Relaxed structures: Ti7CN6

One point defect at a time was put into Ti7CN6: N vacancy (site 2 of 3); Ti vacancy (site 3 of 4); Ti vacancy (site 4 of 4). The perfect cell has 42 atoms. Its lattice was held, and the atoms relaxed.

Ti7CN6 (C2/m), relaxed in r2SCAN+rVV10:
{"group": "C2/m", "cell": {"a": 9.939, "b": 2.996, "c": 8.992, "beta": 95.73}, "sites": [["C", "2b", 0, 0.5, 0], ["N", "4i", 0.0727, 0, 0.2869], ["N", "4i", 0.1429, 0.5, 0.5707], ["N", "4i", 0.213, 0, 0.8555], ["Ti", "2c", 0, 0, 0.5], ["Ti", "4i", 0.0694, 0.5, 0.7864], ["Ti", "4i", 0.1415, 0, 0.0704], ["Ti", "4i", 0.2152, 0.5, 0.3571]]}

A neutral N vacancy (site 2 of 3) in Ti7CN6 (C2/m), 42-atom cell, relaxed in r2SCAN:
41
Lattice="4.9787 -4.5016 0.0022 -4.9787 -4.5016 -0.0022 0.9013 0 -8.9629" pbc="T T T"
Ti 2.249 -6.013 -8.327
Ti -2.733 -4.502 -8.34
Ti 2.249 -2.991 -8.327
N -1.351 -5.999 -7.666
N 3.634 -4.502 -7.666
N -1.351 -3.005 -7.666
Ti 0.022 -4.502 -7.063
Ti 0.019 -7.492 -7.042
Ti 0.019 -1.511 -7.042
N 1.37 -5.996 -6.38
N -3.61 -4.502 -6.395
N 1.37 -3.007 -6.38
Ti -2.254 -5.999 -5.754
Ti 2.767 -4.502 -5.821
Ti -2.254 -3.004 -5.754
N -0.919 -7.511 -5.112
N -0.893 -4.502 -5.118
N -0.919 -1.492 -5.112
Ti 0.393 -6.067 -4.516
Ti -4.522 -4.502 -4.479
Ti 0.393 -2.936 -4.516
N 1.809 -7.489 -3.846
N 1.809 -1.514 -3.846
Ti 3.213 -6.067 -3.169
Ti -1.83 -4.502 -3.2
Ti 3.213 -2.936 -3.169
N -0.452 -5.991 -2.578
N 4.5 -4.502 -2.566
N -0.452 -3.012 -2.578
Ti 0.884 -7.503 -1.921
Ti 0.851 -4.502 -1.861
Ti 0.884 -1.5 -1.921
N 2.247 -5.995 -1.307
N -2.732 -4.502 -1.292
N 2.247 -3.008 -1.307
Ti -1.354 -6.015 -0.633
Ti 3.628 -4.502 -0.626
Ti -1.354 -2.988 -0.633
C 0 -7.506 -0.001
C -0.002 -4.502 -0.004
C 0 -1.497 -0.001

A neutral N vacancy (site 2 of 3) in Ti7CN6 (C2/m), 42-atom cell, relaxed in PBEsol:
41
Lattice="4.9441 -4.471 0.0021 -4.9441 -4.471 -0.0021 0.8951 0 -8.9019" pbc="T T T"
Ti 2.239 -5.971 -8.268
Ti -2.707 -4.471 -8.278
Ti 2.239 -2.971 -8.268
N -1.342 -5.957 -7.617
N 3.609 -4.471 -7.616
N -1.342 -2.985 -7.617
Ti 0.015 -7.441 -6.99
Ti 0.02 -4.471 -7.007
Ti 0.015 -1.501 -6.99
N -3.584 -4.471 -6.353
N 1.36 -5.955 -6.338
N 1.36 -2.987 -6.338
Ti 2.748 -4.471 -5.788
Ti -2.241 -5.961 -5.713
Ti -2.241 -2.981 -5.713
N -0.913 -7.461 -5.076
N -0.885 -4.471 -5.084
N -0.913 -1.481 -5.076
Ti 0.389 -6.028 -4.486
Ti 0.389 -2.914 -4.486
Ti -4.493 -4.471 -4.449
N 1.796 -7.438 -3.82
N 1.796 -1.504 -3.82
Ti -1.812 -4.471 -3.18
Ti 3.195 -6.029 -3.146
Ti 3.195 -2.913 -3.146
N -0.447 -5.95 -2.558
N -0.447 -2.992 -2.558
N 4.468 -4.471 -2.547
Ti 0.881 -7.45 -1.913
Ti 0.881 -1.492 -1.913
Ti 0.846 -4.471 -1.849
N 2.231 -5.954 -1.296
N -2.714 -4.471 -1.281
N 2.231 -2.988 -1.296
Ti -1.35 -5.973 -0.632
Ti 3.595 -4.471 -0.627
Ti -1.35 -2.969 -0.632
C 0 -7.456 0
C -0.003 -4.471 -0.004
C 0 -1.486 0

A neutral N vacancy (site 2 of 3) in Ti7CN6 (C2/m), 42-atom cell, relaxed in r2SCAN+rVV10:
41
Lattice="4.9697 -4.4935 0.0018 -4.9697 -4.4935 -0.0018 0.9003 0 -8.9472" pbc="T T T"
Ti 2.246 -6.001 -8.312
Ti -2.726 -4.494 -8.324
Ti 2.246 -2.986 -8.312
N -1.348 -5.987 -7.653
N 3.628 -4.494 -7.653
N -1.348 -3 -7.653
Ti 0.018 -7.479 -7.028
Ti 0.023 -4.494 -7.05
Ti 0.018 -1.508 -7.028
N 1.368 -5.985 -6.369
N -3.603 -4.494 -6.383
N 1.368 -3.002 -6.369
Ti 2.76 -4.494 -5.807
Ti -2.25 -5.988 -5.743
Ti -2.25 -2.999 -5.743
N -0.916 -7.498 -5.102
N -0.891 -4.494 -5.109
N -0.916 -1.489 -5.102
Ti 0.394 -6.054 -4.507
Ti -4.513 -4.494 -4.471
Ti 0.394 -2.933 -4.507
N 1.806 -7.476 -3.84
N 1.806 -1.511 -3.84
Ti 3.206 -6.054 -3.165
Ti -1.826 -4.494 -3.194
Ti 3.206 -2.933 -3.165
N -0.451 -5.981 -2.573
N 4.493 -4.494 -2.562
N -0.451 -3.007 -2.573
Ti 0.882 -7.489 -1.919
Ti 0.851 -4.494 -1.861
Ti 0.882 -1.498 -1.919
N 2.243 -5.985 -1.304
N -2.726 -4.494 -1.29
N 2.243 -3.002 -1.304
Ti -1.352 -6.004 -0.633
Ti 3.62 -4.494 -0.627
Ti -1.352 -2.983 -0.633
C -0.001 -7.493 0
C -0.002 -4.494 -0.004
C -0.001 -1.494 0

A neutral Ti vacancy (site 3 of 4) in Ti7CN6 (C2/m), 42-atom cell, relaxed in r2SCAN:
{"group": "C2/m", "cell": {"a": 9.957, "b": 9.003, "c": 9.008, "beta": 95.72}, "sites": [["C", "2b", 0, 0.5, 0], ["C", "4g", 0, 0.1671, 0], ["N", "4i", 0.0724, 0, 0.2806], ["N", "4i", 0.1435, 0.5, 0.5705], ["N", "4i", 0.2145, 0, 0.8538], ["N", "8j", 0.0717, 0.3342, 0.288], ["N", "8j", 0.1484, 0.1732, 0.5728], ["N", "8j", 0.2137, 0.3346, 0.8549], ["Ti", "4h", 0, 0.3244, 0.5], ["Ti", "4i", 0.0728, 0.5, 0.7868], ["Ti", "4i", 0.1416, 0, 0.0632], ["Ti", "4i", 0.2235, 0.5, 0.3625], ["Ti", "8j", 0.0684, 0.1614, 0.7793], ["Ti", "8j", 0.1414, 0.3317, 0.0733], ["Ti", "8j", 0.2061, 0.1597, 0.3593]]}

A neutral Ti vacancy (site 3 of 4) in Ti7CN6 (C2/m), 42-atom cell, relaxed in PBEsol:
{"group": "C2/m", "cell": {"a": 9.888, "b": 8.942, "c": 8.947, "beta": 95.72}, "sites": [["C", "2b", 0, 0.5, 0], ["C", "4g", 0, 0.1671, 0], ["N", "4i", 0.072, 0, 0.2816], ["N", "4i", 0.1433, 0.5, 0.5705], ["N", "4i", 0.2143, 0, 0.854], ["N", "8j", 0.0718, 0.3342, 0.2878], ["N", "8j", 0.1477, 0.1724, 0.5725], ["N", "8j", 0.2137, 0.3344, 0.855], ["Ti", "4h", 0, 0.3252, 0.5], ["Ti", "4i", 0.0724, 0.5, 0.786], ["Ti", "4i", 0.1422, 0, 0.0643], ["Ti", "4i", 0.2226, 0.5, 0.3621], ["Ti", "8j", 0.0687, 0.162, 0.7798], ["Ti", "8j", 0.1421, 0.332, 0.0732], ["Ti", "8j", 0.2067, 0.1602, 0.359]]}

A neutral Ti vacancy (site 3 of 4) in Ti7CN6 (C2/m), 42-atom cell, relaxed in r2SCAN+rVV10:
{"group": "C2/m", "cell": {"a": 9.939, "b": 8.987, "c": 8.992, "beta": 95.73}, "sites": [["C", "2b", 0, 0.5, 0], ["C", "4g", 0, 0.1671, 0], ["N", "4i", 0.0723, 0, 0.281], ["N", "4i", 0.1433, 0.5, 0.5705], ["N", "4i", 0.2145, 0, 0.8539], ["N", "8j", 0.0717, 0.3343, 0.288], ["N", "8j", 0.1482, 0.173, 0.5727], ["N", "8j", 0.2137, 0.3345, 0.8549], ["Ti", "4h", 0, 0.3245, 0.5], ["Ti", "4i", 0.0727, 0.5, 0.7866], ["Ti", "4i", 0.1416, 0, 0.0633], ["Ti", "4i", 0.2234, 0.5, 0.3624], ["Ti", "8j", 0.0684, 0.1615, 0.7793], ["Ti", "8j", 0.1415, 0.3317, 0.0733], ["Ti", "8j", 0.2061, 0.1597, 0.3593]]}

A neutral Ti vacancy (site 4 of 4) in Ti7CN6 (C2/m), 42-atom cell, relaxed in r2SCAN:
41
Lattice="4.9787 -4.5016 0.0022 -4.9787 -4.5016 -0.0022 0.9013 0 -8.9629" pbc="T T T"
C 0.894 -7.506 -8.962
C 0.894 -1.497 -8.962
C 0.886 -4.502 -8.936
Ti 2.243 -5.97 -8.259
Ti -2.759 -4.502 -8.326
Ti 2.243 -3.033 -8.259
N -1.361 -6.003 -7.659
N 3.638 -4.502 -7.739
N -1.361 -3 -7.659
Ti -0.076 -7.562 -7.043
Ti 0.065 -4.502 -7
Ti -0.076 -1.441 -7.043
N 1.312 -6.062 -6.403
N -3.622 -4.502 -6.396
N 1.312 -2.941 -6.403
Ti -2.254 -6.085 -5.76
Ti -2.254 -2.919 -5.76
N -0.855 -7.442 -5.094
N -0.907 -4.502 -5.113
N -0.855 -1.561 -5.094
Ti 0.547 -5.945 -4.51
Ti 5.357 -4.502 -4.525
Ti 0.547 -3.058 -4.51
N 1.822 -7.509 -3.858
N 1.822 -1.494 -3.858
N 1.802 -4.502 -3.778
Ti 3.159 -5.953 -3.273
Ti 3.159 -3.05 -3.273
Ti -1.79 -4.502 -3.203
N -0.455 -5.995 -2.576
N 4.538 -4.502 -2.588
N -0.455 -3.008 -2.576
Ti 0.894 -7.482 -1.93
Ti 0.894 -1.521 -1.93
Ti 0.889 -4.502 -1.842
N 2.251 -6.008 -1.299
N -2.731 -4.502 -1.3
N 2.251 -2.995 -1.299
Ti 3.629 -4.502 -0.694
Ti -1.35 -6.009 -0.605
Ti -1.35 -2.995 -0.605

A neutral Ti vacancy (site 4 of 4) in Ti7CN6 (C2/m), 42-atom cell, relaxed in PBEsol:
41
Lattice="4.9441 -4.471 0.0021 -4.9441 -4.471 -0.0021 0.8951 0 -8.9019" pbc="T T T"
C 0.889 -7.454 -8.899
C 0.881 -4.471 -8.878
C 0.889 -1.488 -8.899
Ti -2.73 -4.471 -8.266
Ti 2.234 -5.934 -8.208
Ti 2.234 -3.008 -8.208
N 3.607 -4.471 -7.677
N -1.35 -5.961 -7.61
N -1.35 -2.981 -7.61
Ti -0.072 -7.508 -6.992
Ti 0.058 -4.471 -6.952
Ti -0.072 -1.434 -6.992
N 1.309 -6.012 -6.359
N -3.596 -4.471 -6.353
N 1.309 -2.93 -6.359
Ti -2.241 -6.036 -5.721
Ti -2.241 -2.906 -5.721
N -0.856 -7.399 -5.063
N -0.901 -4.471 -5.079
N -0.856 -1.543 -5.063
Ti 0.535 -5.909 -4.475
Ti 5.327 -4.471 -4.49
Ti 0.535 -3.033 -4.475
N 1.807 -7.458 -3.831
N 1.794 -4.471 -3.763
N 1.807 -1.484 -3.831
Ti 3.138 -5.918 -3.242
Ti -1.781 -4.471 -3.183
Ti 3.138 -3.024 -3.242
N -0.452 -5.955 -2.558
N 4.506 -4.471 -2.568
N -0.452 -2.987 -2.558
Ti 0.889 -7.433 -1.918
Ti 0.889 -1.508 -1.918
Ti 0.884 -4.471 -1.842
N 2.236 -5.967 -1.287
N -2.712 -4.471 -1.288
N 2.236 -2.975 -1.287
Ti 3.6 -4.471 -0.687
Ti -1.346 -5.967 -0.609
Ti -1.346 -2.975 -0.609

A neutral Ti vacancy (site 4 of 4) in Ti7CN6 (C2/m), 42-atom cell, relaxed in r2SCAN+rVV10:
41
Lattice="4.9697 -4.4935 0.0018 -4.9697 -4.4935 -0.0018 0.9003 0 -8.9472" pbc="T T T"
C 0.894 -7.493 -8.945
C 0.885 -4.494 -8.922
C 0.894 -1.495 -8.945
Ti -2.752 -4.494 -8.31
Ti 2.241 -5.96 -8.245
Ti 2.241 -3.027 -8.245
N 3.63 -4.494 -7.722
N -1.358 -5.991 -7.646
N -1.358 -2.996 -7.646
Ti -0.075 -7.548 -7.029
Ti 0.065 -4.494 -6.987
Ti -0.075 -1.439 -7.029
N 1.312 -6.049 -6.391
N -3.614 -4.494 -6.384
N 1.312 -2.938 -6.391
Ti -2.25 -6.073 -5.749
Ti -2.25 -2.914 -5.749
N -0.855 -7.43 -5.086
N -0.906 -4.494 -5.104
N -0.855 -1.557 -5.086
Ti 0.545 -5.934 -4.501
Ti 5.348 -4.494 -4.517
Ti 0.545 -3.053 -4.501
N 1.818 -7.497 -3.851
N 1.818 -1.49 -3.851
N 1.8 -4.494 -3.775
Ti 3.153 -5.943 -3.266
Ti 3.153 -3.044 -3.266
Ti -1.787 -4.494 -3.198
N -0.454 -5.984 -2.572
N 4.53 -4.494 -2.583
N -0.454 -3.003 -2.572
Ti 0.892 -7.469 -1.927
Ti 0.892 -1.518 -1.927
Ti 0.888 -4.494 -1.841
N 2.248 -5.998 -1.296
N -2.726 -4.494 -1.297
N 2.248 -2.99 -1.296
Ti 3.621 -4.494 -0.693
Ti -1.348 -5.998 -0.606
Ti -1.348 -2.989 -0.606
